Relaxed structures: Mn2B3

In Mn2B3, the spins of the Mn atoms were started parallel, alternating in sign from one plane of Mn to the next, or absent. The atoms, the lattice and the sizes of the moments relaxed in each state.

Mn2B3 (Cmcm), spins alternating (001) planes, relaxed in PBEsol:
{"group": "Cmcm", "cell": {"a": 2.94, "b": 17.631, "c": 2.923}, "sites": [["B", "4c", 0, 0.0245, 0.25], ["B", "4c", 0, 0.121, 0.25], ["B", "4c", 0, 0.1771, 0.75], ["Mn", "4c", 0, 0.2986, 0.75], ["Mn", "4c", 0, 0.4277, 0.25]]}

Mn2B3 (Cmcm), no spin, relaxed in PBEsol:
{"group": "Cmcm", "cell": {"a": 2.783, "b": 17.793, "c": 2.991}, "sites": [["B", "4c", 0, 0.3239, 0.25], ["B", "4c", 0, 0.38, 0.75], ["B", "4c", 0, 0.4764, 0.75], ["Mn", "4c", 0, 0.0729, 0.75], ["Mn", "4c", 0, 0.2018, 0.25]]}
